Relaxed structures: Sr2TiRuO6

Hydrostatic pressure was applied to Sr2TiRuO6. The atoms and the lattice relaxed at each pressure.

Sr2TiRuO6 (I4/m), spin-polarized, relaxed in r2SCAN:
{"group": "I4/m", "cell": {"a": 5.528, "c": 7.85}, "sites": [["O", "4e", 0, 0, 0.2485], ["O", "8h", 0.2293, 0.2678, 0], ["Ru", "2b", 0, 0, 0.5], ["Sr", "4d", 0, 0.5, 0.25], ["Ti", "2a", 0, 0, 0]]}

Sr2TiRuO6 (I4/m), at 5 GPa, spin-polarized, relaxed in r2SCAN:
{"group": "I4/m", "cell": {"a": 5.479, "c": 7.794}, "sites": [["O", "4e", 0, 0, 0.2485], ["O", "8h", 0.2262, 0.2708, 0], ["Ru", "2b", 0, 0, 0.5], ["Sr", "4d", 0, 0.5, 0.25], ["Ti", "2a", 0, 0, 0]]}

Sr2TiRuO6 (I4/m), at 5 GPa, spin-polarized, relaxed in PBEsol:
{"group": "I4/m", "cell": {"a": 5.447, "c": 7.759}, "sites": [["O", "4e", 0, 0, 0.2487], ["O", "8h", 0.2228, 0.2745, 0], ["Ru", "2b", 0, 0, 0.5], ["Sr", "4d", 0, 0.5, 0.25], ["Ti", "2a", 0, 0, 0]]}

Sr2TiRuO6 (I4/m), at 10 GPa, spin-polarized, relaxed in r2SCAN:
{"group": "I4/m", "cell": {"a": 5.435, "c": 7.745}, "sites": [["O", "4e", 0, 0, 0.2484], ["O", "8h", 0.2231, 0.2737, 0], ["Ru", "2b", 0, 0, 0.5], ["Sr", "4d", 0, 0.5, 0.25], ["Ti", "2a", 0, 0, 0]]}

Sr2TiRuO6 (I4/m), at 10 GPa, spin-polarized, relaxed in PBEsol:
{"group": "I4/m", "cell": {"a": 5.403, "c": 7.709}, "sites": [["O", "4e", 0, 0, 0.2487], ["O", "8h", 0.2205, 0.2767, 0], ["Ru", "2b", 0, 0, 0.5], ["Sr", "4d", 0, 0.5, 0.25], ["Ti", "2a", 0, 0, 0]]}

Sr2TiRuO6 (I4/m), at 20 GPa, spin-polarized, relaxed in r2SCAN:
{"group": "I4/m", "cell": {"a": 5.356, "c": 7.661}, "sites": [["O", "4e", 0, 0, 0.2483], ["O", "8h", 0.2184, 0.2781, 0], ["Ru", "2b", 0, 0, 0.5], ["Sr", "4d", 0, 0.5, 0.25], ["Ti", "2a", 0, 0, 0]]}

Sr2TiRuO6 (I4/m), at 20 GPa, spin-polarized, relaxed in PBEsol:
{"group": "I4/m", "cell": {"a": 5.325, "c": 7.62}, "sites": [["O", "4e", 0, 0, 0.2486], ["O", "8h", 0.2166, 0.2802, 0], ["Ru", "2b", 0, 0, 0.5], ["Sr", "4d", 0, 0.5, 0.25], ["Ti", "2a", 0, 0, 0]]}

Sr2TiRuO6 (I4/m), at 20 GPa, spin-polarized, relaxed in HSE06:
{"group": "I4/m", "cell": {"a": 5.339, "c": 7.637}, "sites": [["O", "4e", 0, 0, 0.248], ["O", "8h", 0.221, 0.2762, 0], ["Ru", "2b", 0, 0, 0.5], ["Sr", "4d", 0, 0.5, 0.25], ["Ti", "2a", 0, 0, 0]]}
